Crystal record: ZrTaSn2S8 (C2/m)

This crystal was built from ZrMoSn2S8 (C2/m; itself made from SnS2 by substitution) by replacing Mo by Ta.

Our DFT code relaxed the cell in r2SCAN, with our DFT code's soft PAW datasets, plane waves to 500 eV, Gaussian smearing of 0.1 eV. A copy was also relaxed with the hybrid HSE06 (our DFT code) and PBEsol (our DFT code).

Computing times, on virtual CPUs of a shared AMD EPYC server
Method | k-points | One run
r2SCAN (our DFT code) | 6×6×6 | 2 min on 1 CPU
PBEsol (our DFT code) | 6×6×6 | 84 s on 1 CPU
TM (VASP) | 6×6×6 | not given
r2SCAN+D3(BJ)-ATM+SOC (our DFT code) | 6×6×6 | 80 s on 4 CPUs
HSE06 (our DFT code) | 6×6×6 | 58 s on 8 CPUs
HSE12s+SOC (our DFT code) | 6×6×6 | 5.8 min on 16 CPUs
One run is the wall time to compute the 12-atom cell from scratch, at fixed geometry with those k-points, plus any analysis of its bands, orbitals and charges, which differs between methods.

The formation energy's elemental references include the S8 molecule. HSE06 tends to make a metal's bands too wide and its moments too large, so a GGA is often nearer to measurement. The density of states is a broadened average over interpolated bands, and can be 20% or more from the value at the Fermi level itself.

data_ZrTaSn2S8
_symmetry_space_group_name_H-M 'C2/m'
_symmetry_Int_Tables_number 12
_cell_length_a 12.737
_cell_length_b 7.412
_cell_length_c 7.226
_cell_angle_alpha 90
_cell_angle_beta 123.46
_cell_angle_gamma 90
loop_
_atom_site_label
_atom_site_fract_x
_atom_site_fract_y
_atom_site_fract_z
S1 0.2323 0 0.7341
S2 0.2428 0 0.2413
S3 0.0029 0.2381 0.2634
Zr1 0 0 0
Ta1 0 0 0.5
Sn1 0.25 0.25 0.5

Property | Method and value
Formation energy (eV/atom) | r2SCAN gives −0.959, HSE06 gives −0.873, PBEsol gives −0.834
Volume per atom (Å³) | r2SCAN gives 23.71, HSE06 gives 23.66, PBEsol gives 22.96
Bulk modulus (GPa) | PBEsol gives 37
Density of states within 0.4 eV of E_F (states/eV per atom) | r2SCAN gives 0.25, HSE06 gives 0.22, PBEsol gives 0.26
Shear modulus (GPa) | PBEsol gives 22
Debye temperature from elasticity (K) | PBEsol gives 256

It has no band gap in r2SCAN, and the states at the Fermi level are mainly Ta d, S p and Sn s. It has none in HSE06 or HSE12s+SOC either.

At 0 K, r2SCAN finds it unstable, with imaginary vibration at the zone centre (down to 37i cm⁻¹).